Relaxed structures: Mn2Fe3Co3

A uniaxial stress strained Mn2Fe3Co3 along [100]. Positive strain is tensile. Indices refer to the conventional cell of the ordered crystal (Pmm2). On the hexagonal axes of the simpler crystal in which Fe and Co aren't told apart, [100] is of the type <11-20>. The atoms and the rest of the lattice relaxed, so that the only stress is the imposed one.

Mn2Fe3Co3 (Pmm2), +1.2% uniaxial strain along [100], spin-polarized, relaxed in PBEsol (VASP) (doubtful):
{"group": "Pmm2", "cell": {"a": 2.462, "b": 7.77, "c": 4.214}, "sites": [["Co", "1d", 0.5, 0.5, 0.8317], ["Co", "2h", 0.5, 0.246, 0.1681], ["Fe", "1b", 0, 0.5, 0.334], ["Fe", "2g", 0, 0.2464, 0.667], ["Mn", "1a", 0, 0, 0.3329], ["Mn", "1c", 0.5, 0, 0.8312]]}

Mn2Fe3Co3 (Pmm2), +2.4% uniaxial strain along [100], spin-polarized, relaxed in PBEsol (VASP) (doubtful):
{"group": "Pmm2", "cell": {"a": 2.491, "b": 7.76, "c": 4.199}, "sites": [["Co", "1d", 0.5, 0.5, 0.8298], ["Co", "2h", 0.5, 0.2457, 0.1693], ["Fe", "1b", 0, 0.5, 0.3325], ["Fe", "2g", 0, 0.2461, 0.668], ["Mn", "1a", 0, 0, 0.3324], ["Mn", "1c", 0.5, 0, 0.8305]]}

Mn2Fe3Co3 (Pmm2), +3.6% uniaxial strain along [100], spin-polarized, relaxed in PBEsol (VASP) (doubtful):
{"group": "Pmm2", "cell": {"a": 2.52, "b": 7.749, "c": 4.184}, "sites": [["Co", "1d", 0.5, 0.5, 0.8279], ["Co", "2h", 0.5, 0.2455, 0.1706], ["Fe", "1b", 0, 0.5, 0.3309], ["Fe", "2g", 0, 0.2459, 0.6692], ["Mn", "1a", 0, 0, 0.3319], ["Mn", "1c", 0.5, 0, 0.8298]]}

Mn2Fe3Co3 (Pmm2), +3.6% uniaxial strain along [100], other dimensions held, spin-polarized, relaxed in PBEsol (VASP) (doubtful):
{"group": "Pmm2", "cell": {"a": 2.52, "b": 7.779, "c": 4.229}, "sites": [["Co", "1d", 0.5, 0.5, 0.8275], ["Co", "2h", 0.5, 0.2449, 0.1706], ["Fe", "1b", 0, 0.5, 0.3304], ["Fe", "2g", 0, 0.2456, 0.6687], ["Mn", "1a", 0, 0, 0.3326], ["Mn", "1c", 0.5, 0, 0.8309]]}
